Relaxed structures: BiVO4

The amount of Zn in BiVO4 was varied, by putting it in place of one Bi atom in cells of 48 and 24 atoms. In each cell the atoms and the lattice relaxed.

Zn substituting for Bi in BiVO4 (I41/a), 12.5% Zn, relaxed in r2SCAN (doubtful: the cells may differ in a second way, such as a distortion that only some of them made, so their differences needn't come from the stated change):
48
Lattice="-0.0435 -0.0713 -7.2085 7.1903 -0.0285 0.0121 -3.5285 -11.5216 3.4847" pbc="T T T"
Bi 6.242 -1.59 -6.29
V 2.65 -1.545 -6.328
O 1.233 -2.439 -5.934
O 5.865 -3.478 -4.916
O 3.04 -0.619 -4.937
O -0.498 -6.545 -4.741
V 4.424 -4.37 -4.51
Bi 0.805 -4.515 -4.421
O -0.497 -9.324 -4.308
O 2.337 -6.322 -4.108
O 3.001 -3.454 -4.112
O 5.902 -0.604 -4.146
O 1.323 -11.089 -3.233
O 4.14 -8.17 -3.241
Zn -0.762 -7.713 -3.085
O 4.854 -5.249 -3.137
O 0.473 -2.392 -3.108
V 2.75 -7.295 -2.762
Bi 2.687 -1.532 -2.75
V 6.269 -1.488 -2.728
O 1.265 -8.178 -2.492
O -3.027 -10.964 -2.442
O 4.845 -2.402 -2.341
O 0.522 -5.263 -2.245
O -1.216 -9.05 -1.55
O 3.116 -6.376 -1.322
O 2.297 -3.434 -1.277
O 6.685 -0.554 -1.34
V -2.632 -9.979 -1.101
Bi 0.915 -9.993 -1.081
V 0.898 -4.355 -0.872
Bi 4.562 -4.426 -0.946
O 3.107 -9.14 -0.698
O -0.523 -3.404 -0.521
O 2.295 -0.557 -0.523
O -1.201 -6.159 -0.333
O -2.218 -10.896 0.287
O 0.567 -8.136 0.399
O 4.124 -2.382 0.498
O 1.304 -5.272 0.554
Bi 2.727 -7.2 0.824
V -0.827 -7.212 0.909
O -2.258 -8.147 1.133
O 0.599 -11.088 1.156
O 4.093 -5.234 1.298
O 2.38 -9.231 2.158
V 0.975 -10.16 2.541
Bi -2.641 -10.081 2.533

Zn substituting for Bi in BiVO4 (I41/a), 12.5% Zn, relaxed in PBEsol (doubtful: the cells may differ in a second way, such as a distortion that only some of them made, so their differences needn't come from the stated change):
48
Lattice="-0.0396 -0.0727 -7.1873 7.1787 -0.03 0.0083 -3.522 -11.4641 3.4734" pbc="T T T"
Bi 6.245 -1.573 -6.283
V 2.653 -1.542 -6.311
O 1.235 -2.435 -5.913
O 5.866 -3.465 -4.907
O 3.045 -0.605 -4.923
O -0.492 -6.51 -4.712
V 4.417 -4.348 -4.504
Bi 0.805 -4.481 -4.417
O -0.489 -9.279 -4.301
O 2.341 -6.297 -4.109
O 2.993 -3.429 -4.109
O 5.886 -0.586 -4.14
O 1.329 -11.045 -3.223
O 4.139 -8.152 -3.234
Zn -0.728 -7.674 -3.069
O 4.837 -5.234 -3.133
O 0.472 -2.379 -3.106
V 2.753 -7.265 -2.757
Bi 2.671 -1.516 -2.741
V 6.254 -1.478 -2.724
O 1.269 -8.143 -2.488
O -3.018 -10.926 -2.44
O 4.833 -2.395 -2.341
O 0.518 -5.251 -2.242
O -1.209 -9.001 -1.548
O 3.116 -6.338 -1.32
O 2.296 -3.417 -1.278
O 6.67 -0.548 -1.333
Bi 0.919 -9.972 -1.072
V -2.623 -9.932 -1.1
Bi 4.541 -4.399 -0.946
V 0.893 -4.337 -0.872
O 3.105 -9.099 -0.699
O -0.52 -3.377 -0.528
O 2.292 -0.554 -0.529
O -1.19 -6.114 -0.321
O -2.206 -10.852 0.289
O 0.567 -8.103 0.402
O 4.12 -2.378 0.492
O 1.3 -5.247 0.561
Bi 2.722 -7.165 0.823
V -0.823 -7.176 0.915
O 0.599 -11.042 1.138
O -2.26 -8.107 1.131
O 4.078 -5.21 1.281
O 2.38 -9.185 2.145
V 0.977 -10.115 2.528
Bi -2.635 -10.021 2.53

Zn substituting for Bi in BiVO4 (I41/a), 25% Zn, relaxed in r2SCAN (doubtful: the cells may differ in a second way, such as a distortion that only some of them made, so their differences needn't come from the stated change):
24
Lattice="-3.5641 -5.7167 0.0137 3.5641 -5.7167 -0.0137 0.0037 0 7.1209" pbc="T T T"
O 0.555 -8.029 0.539
O 1.304 -5.244 0.513
V -0.891 -7.177 0.894
Zn 2.674 -6.806 0.88
O 1.228 -2.313 1.235
O -3.085 -5.244 1.274
O -0.545 -6.23 2.309
O -1.314 -3.434 2.301
Bi 0.86 -4.25 2.584
V -2.688 -4.33 2.695
O -0.533 -9.095 3.044
O 2.323 -6.279 2.977
O -2.318 -5.233 4.13
O 0.518 -2.353 4.086
V 2.675 -7.124 4.44
Bi -0.889 -7.142 4.454
O 1.268 -8.069 4.809
O 0.541 -5.233 4.778
O -1.244 -9.095 5.864
O 3.028 -6.279 5.903
V 0.911 -4.33 6.212
Bi -2.637 -4.25 6.324
O -1.232 -6.23 6.599
O -0.463 -3.434 6.607

Zn substituting for Bi in BiVO4 (I41/a), 25% Zn, relaxed in PBEsol (doubtful: the cells may differ in a second way, such as a distortion that only some of them made, so their differences needn't come from the stated change):
24
Lattice="-3.5502 -5.6835 0.0125 3.5502 -5.6835 -0.0125 0.0061 0 7.1149" pbc="T T T"
O 0.568 -7.981 0.542
O 1.304 -5.223 0.514
V -0.887 -7.134 0.892
Zn 2.663 -6.808 0.88
O 1.209 -2.297 1.23
O -3.077 -5.223 1.271
O -0.55 -6.183 2.306
O -1.306 -3.404 2.292
Bi 0.863 -4.236 2.582
V -2.677 -4.306 2.688
O -0.535 -9.032 3.035
O 2.309 -6.232 2.968
O -2.313 -5.203 4.131
O 0.514 -2.343 4.082
Bi -0.884 -7.103 4.45
V 2.666 -7.072 4.437
O 1.269 -8.027 4.805
O 0.546 -5.203 4.769
O -1.233 -9.032 5.865
O 3.024 -6.232 5.907
V 0.91 -4.306 6.212
Bi -2.63 -4.236 6.318
O -1.217 -6.183 6.594
O -0.461 -3.404 6.608
